Relaxed structures: MgZn2S2Se

Films of MgZn2S2Se with (11-20) faces were cut to different thicknesses. Each has the bulk's composition, and bare surfaces. Indices refer to the conventional cell of the ordered crystal (P3m1). The in-plane lattice was held at the bulk's, and all atoms relaxed.

MgZn2S2Se (P3m1), relaxed in PBE (VASP):
{"group": "P3m1", "cell": {"a": 3.964, "c": 9.804}, "sites": [["Mg", "1a", 0, 0, 0.9889], ["S", "1a", 0, 0, 0.7376], ["S", "1c", "2/3", "1/3", 0.4211], ["Se", "1b", "1/3", "2/3", 0.0944], ["Zn", "1b", "1/3", "2/3", 0.3468], ["Zn", "1c", "2/3", "1/3", 0.6613]]}

The (11-20) surface of MgZn2S2Se (P3m1), 4.0 Å film, relaxed in PBE (VASP):
12
Lattice="9.804 0 0 0 6.8665 0 0 0 14.9822" pbc="T T F"
Se 8.84 0.997 6.096
S 2.143 4.16 6.646
S 5.551 5.874 6.599
Zn 6.687 0.929 7.101
Zn 3.433 5.983 7.325
Mg 0.306 2.655 7.531
Mg 0.306 6.089 7.452
Zn 3.433 2.55 7.657
Zn 6.687 4.363 7.882
S 2.143 0.727 8.336
S 5.551 2.441 8.383
Se 8.84 4.43 8.886

The (11-20) surface of MgZn2S2Se (P3m1), 5.9 Å film, relaxed in PBE (VASP):
18
Lattice="9.804 0 0 0 6.8665 0 0 0 16.9643" pbc="T T F"
Se 8.887 1.095 6.192
S 2.547 3.515 6.467
S 5.645 5.776 6.474
Mg 0.169 3.305 6.685
Zn 6.6 0.946 6.924
Zn 3.434 5.555 6.958
S 2.424 0.163 8.482
Mg 9.729 0.176 8.482
Zn 3.212 2.45 8.482
S 5.621 2.396 8.482
Zn 6.319 4.709 8.482
Se 8.816 4.656 8.482
Zn 6.6 0.946 10.04
Zn 3.434 5.555 10.006
Mg 0.169 3.305 10.279
S 2.547 3.515 10.497
S 5.645 5.776 10.491
Se 8.887 1.095 10.772

The (11-20) surface of MgZn2S2Se (P3m1), 7.9 Å film, relaxed in PBE (VASP):
24
Lattice="9.804 0 0 0 6.8665 0 0 0 18.9465" pbc="T T F"
Se 8.858 1.103 6.086
S 2.552 3.528 6.466
S 5.657 5.769 6.497
Mg 0.185 3.245 6.758
Zn 6.634 0.919 7.009
Zn 3.471 5.53 7.081
Mg 9.8 0.099 8.252
Zn 3.252 2.389 8.37
Zn 6.369 4.641 8.404
S 5.632 2.359 8.529
Se 8.854 4.62 8.53
S 2.462 0.13 8.551
Se 8.854 1.186 10.416
S 2.462 3.563 10.396
S 5.632 5.793 10.417
Zn 6.369 1.208 10.542
Zn 3.252 5.823 10.577
Mg 9.8 3.532 10.695
Zn 3.471 2.097 11.865
Zn 6.634 4.352 11.938
Mg 0.185 6.678 12.188
S 5.657 2.335 12.449
S 2.552 0.095 12.48
Se 8.858 4.537 12.86
